Monoclinic CdHgMg4S4Se2 from first principles

This crystal was built from HgZn2S2Se (R3m; itself made from ZnS by substitution) by replacing Zn by Mg, then replacing 50% of the Hg by Cd in an ordered pattern.

Method
VASP relaxed the cell in r2SCAN, with PBE PAW potentials (Mg, S, Se, Cd, Hg), a 450 eV cutoff, Gaussian smearing of 0.02 eV. That geometry also served for the hybrid HSE06 (VASP). A copy was also relaxed with PBEsol (VASP).

Computing times, on virtual CPUs of a shared Intel Xeon server
Method | k-points | One run
r2SCAN (VASP) | 7×4×3 | not given
PBEsol (VASP) | 7×4×3 | not given
GLLB-SC (GPAW) | 7×4×3 | 93 s on 6 CPUs
HSE06 (VASP) | 4×2×2 | not given
One run is the wall time to compute the 12-atom cell from scratch, at fixed geometry with those k-points, plus any analysis of its bands, orbitals and charges, which differs between methods. Semilocal runs correct the energies, forces and stresses of HSE06 (VASP) for a coarse k-mesh, and a single run's time leaves them out.

Spin-orbit coupling is left out of the properties listed below, though the crystal holds Hg. The formation energy's elemental references include the S8 molecule. The HSE06 k-mesh is coarse, which can put its gap about 0.05 eV off.

Structure
The crystal is monoclinic (Pm). Its primitive cell in fractional coordinates:
a, b, c = 4.126, 7.138, 10.354 Å; α, β, γ = 103.3°, 90°, 90°
S 0 0.9179 0.7539
S 0.5 0.4184 0.7541
S 0 0.6892 0.0679
S 0.5 0.188 0.0643
Mg 0 0.9983 0.9969
Mg 0.5 0.4998 0.9972
Mg 0.5 0.0618 0.6848
Mg 0 0.5613 0.6847
Se 0.5 0.9739 0.4284
Se 0 0.4781 0.4284
Cd 0 0.7745 0.3208
Hg 0.5 0.2722 0.3187

Properties
Property | r2SCAN | HSE06 | PBEsol
Band gap (eV) | 1.51 | 1.99 | 1.03
Formation energy (eV/atom) | −1.230 | n/a | −1.036
Volume per atom (Å³) | 24.73 | n/a | 24.49
Bulk modulus (GPa) | 56 | n/a | 55

In r2SCAN the gap is direct in this ordered cell; the valence edge is mainly Se p. The hybrid DD-r2SCANH in the program VASP has no result, as it needs a permittivity, and no sound one was reached.

Stability
At 0 K, PBEsol finds a vibration that is very soft or unstable.